Na2SiMoO6 (R-3)

This crystal was derived from Na2TiMoO6 (R3; itself made from LiNbO3 by substitution) by replacing Ti by Si.

We optimised the atoms and lattice with plane-wave PBEsol in Quantum ESPRESSO, keeping the symmetry. We then ran the hybrid HSE06 (VASP) and LAK (VASP) on the result. For comparison we relaxed it with the machine-learned potential PET-OMAD-S.

Computing times, on virtual CPUs of a shared server
Method | k-points | One run
PBEsol (Quantum ESPRESSO) | 6×6×6 | 2.6 min on 2 CPUs
LAK (VASP) | 6×6×6 | not given
HSE06 (VASP) | 3×3×3 | not given
PET-OMAD-S | n/a | under 1 s on 1 CPU
One run is the wall time to compute the 10-atom cell from scratch, at fixed geometry with those k-points, plus any analysis of its bands, orbitals and charges, which differs between methods.

Band gap (eV): PBEsol gives 1.55, HSE06 gives 2.77, LAK gives 1.96
Formation energy (eV/atom): PBEsol gives −2.230
Volume per atom (Å³): PBEsol gives 9.90, PET-OMAD-S gives 9.94
Bulk modulus (GPa): PET-OMAD-S gives 183

In PBEsol the gap is direct; the valence edge is mainly O p; the conduction edge is mainly Mo d.

At 0 K, PET-OMAD-S finds no imaginary vibration in a supercell of 80 atoms.

data_Na2SiMoO6
_symmetry_space_group_name_H-M 'R-3'
_symmetry_Int_Tables_number 148
_cell_length_a 5.192
_cell_length_b 5.192
_cell_length_c 12.728
_cell_angle_alpha 90
_cell_angle_beta 90
_cell_angle_gamma 120
loop_
_atom_site_label
_atom_site_fract_x
_atom_site_fract_y
_atom_site_fract_z
O1 0.1909 0.322 0.0806
Na1 0 0 0.2499
Si1 0 0 0
Mo1 0 0 0.5

Si has 6 O at 1.78 Å; Mo has 6 O at 1.90 Å.